Relaxed structures: CdSnGeZnO4

In CdSnGeZnO4, every O atom was replaced by S or Se. Each began in the structure of CdSnGeZnO4, and the atoms and the lattice relaxed within its symmetry.

CdSnGeZnS4 (Pm), relaxed in PBEsol:
{"group": "Pm", "cell": {"a": 5.009, "b": 3.887, "c": 9.42, "beta": 103.01}, "sites": [["Cd", "1a", 0.1594, 0, 0.7262], ["Ge", "1a", 0.4348, 0, 0.2003], ["S", "1a", 0.2397, 0, 0.4649], ["S", "1a", 0.5302, 0, 0.9544], ["S", "1b", 0.1256, 0.5, 0.1426], ["S", "1b", 0.841, 0.5, 0.6984], ["Sn", "1b", 0.8946, 0.5, 0.3837], ["Zn", "1b", 0.7748, 0.5, 0.9294]]}

CdSnGeZnSe4 (Pm), relaxed in PBEsol:
{"group": "Pm", "cell": {"a": 5.505, "b": 4.042, "c": 9.364, "beta": 104.77}, "sites": [["Cd", "1a", 0.3808, 0, 0.2696], ["Ge", "1a", 0.2443, 0, 0.7813], ["Se", "1a", 0.5706, 0, 0.0372], ["Se", "1a", 0.7709, 0, 0.5139], ["Se", "1b", 0.0131, 0.5, 0.861], ["Se", "1b", 0.1171, 0.5, 0.3194], ["Sn", "1b", 0.5677, 0.5, 0.6376], ["Zn", "1b", 0.8354, 0.5, 0.08]]}
